ZrSnBr8 (P2)

This crystal was derived from ZrBr4 (P2/c) by replacing 50% of the Zr by Hf in an ordered pattern, then replacing Hf by Sn.

How was it computed?
Structure relaxed by HSE06+D3 in the program VASP. Relaxed separately: r2SCAN+D3(BJ) (our DFT code) and the machine-learned potential MACE-MPA-0+D3(BJ).

Computing times, on virtual CPUs of a shared AMD EPYC server
Method | k-points | One run
HSE06+D3 (VASP) | 2×2×2 | not given
r2SCAN+D3(BJ) (our DFT code) | 4×4×4 | 96 s on 1 CPU
r2SCAN-L (VASP) | 4×4×4 | not given
r2SCAN+D3(BJ)-ATM (our DFT code) | 4×4×4 | 75 s on 1 CPU
B3LYP+SOC (our DFT code) | 3×2×3 | 5.9 min on 4 CPUs
HSE06+BSE (VASP) | 4×4×4 | not given
MACE-MPA-0+D3(BJ) | n/a | under 1 s on 1 CPU
One run is the wall time to compute the 10-atom cell from scratch, at fixed geometry with those k-points, plus any analysis of its bands, orbitals and charges, which differs between methods. Semilocal runs correct the energies, forces and stresses of HSE06+D3 (VASP) for a coarse k-mesh, and a single run's time leaves them out. The time of a method with +BSE in its name includes its semilocal bands and screening, but not the run whose gap it borrows.

The formation energy's elemental references include the Br2 molecule. HSE06+D3 (VASP): In tests on layered crystals, this functional mostly had a layer's own lattice within 1%, but put the layers 2 to 3% too far apart. The HSE06+D3 k-mesh is coarse, which can put its gap about 0.1 eV off.

Where are the atoms?
Monoclinic, P2 (No. 3), with a = 6.601 Å, b = 8.044 Å, c = 6.864 Å, β = 107.3°
Br 2e (0.742, 0.894, 0.223), 2e (0.239, 0.105, 0.223), 2e (0.228, 0.645, 0.251), 2e (0.711, 0.356, 0.257)
Sn 1a (0, 0.842, 0)
Zr 1c (1/2, 0.159, 0)

Zr has 6 Br at 2.47 to 2.83 Å; Sn has 6 Br at 2.48 to 2.80 Å.

What is known of its stability?
At 0 K, HSE06+D3 finds no imaginary vibration at the zone centre.

What does the calculation predict?
Property | HSE06+D3 | r2SCAN+D3(BJ) | MACE-MPA-0+D3(BJ)
Band gap (eV) | 2.84 | 1.92 | n/a
Formation energy (eV/atom) | n/a | −1.375 | −1.319
Volume per atom (Å³) | 34.79 | 32.52 | 32.12
Bulk modulus (GPa) | n/a | n/a | 9
Shear modulus (GPa) | n/a | n/a | 5
Highest TO phonon at Γ (cm⁻¹) | 287 | 284 | 276

In HSE06+D3 the gap is nearly direct; the valence edge is mainly Br p; the conduction edge is mainly Br p and Sn s. Local-orbital optB88-vdW in the program CP2K disagrees on the band gap, giving 1.13 eV. rVV10 in our DFT code disagrees on the band gap, giving 1.19 eV. Excitons were added by the Bethe-Salpeter equation (HSE06+BSE, in VASP), on r2SCAN bands moved rigidly to the gap of HSE06+D3. In tests, such excitons' binding energies lay 10 to 90% above those of published calculations. The ions are held still. In a polar crystal their screening weakens the real binding, at times severalfold if it is well under 1 eV. HSE06's gap is often 1 to 3 eV too narrow in a wide-gap crystal, and about 1 eV in a thin film, which puts the excitons too low by as much, and an index up to 15% too high. In HSE06+BSE, the lowest direct exciton's binding energy is 1.34 eV and the lowest bright exciton's energy is 2.19 eV. The binding energy counts from the smallest direct gap, and that exciton is dark or weak.